Relaxed structures: CdSe2

Biaxial strain was applied to CdSe2 in the (001) plane. Positive strain is tensile. The atoms and the rest of the lattice relaxed, so that the only stress is the imposed one.

CdSe2 (Pa-3), -1% biaxial strain in the (001) plane, relaxed in PBEsol (VASP):
{"group": "Pbca", "cell": {"a": 6.546, "b": 6.546, "c": 6.691}, "sites": [["Cd", "4a", 0, 0, 0], ["Se", "8c", 0.1037, 0.604, 0.8954]]}

CdSe2 (Pa-3), +1% biaxial strain in the (001) plane, relaxed in PBEsol (VASP):
{"group": "Pbca", "cell": {"a": 6.538, "b": 6.679, "c": 6.679}, "sites": [["Cd", "4a", 0, 0, 0], ["Se", "8c", 0.1034, 0.604, 0.8963]]}

CdSe2 (Pa-3), +2% biaxial strain in the (001) plane, relaxed in PBEsol (VASP):
{"group": "Pbca", "cell": {"a": 6.468, "b": 6.745, "c": 6.745}, "sites": [["Cd", "4a", 0, 0, 0], ["Se", "8c", 0.1029, 0.604, 0.8966]]}

CdSe2 (Pa-3), +2% biaxial strain in the (001) plane, other dimensions held, relaxed in PBEsol (VASP):
{"group": "Pbca", "cell": {"a": 6.612, "b": 6.745, "c": 6.745}, "sites": [["Cd", "4a", 0, 0, 0], ["Se", "8c", 0.1029, 0.6031, 0.8972]]}
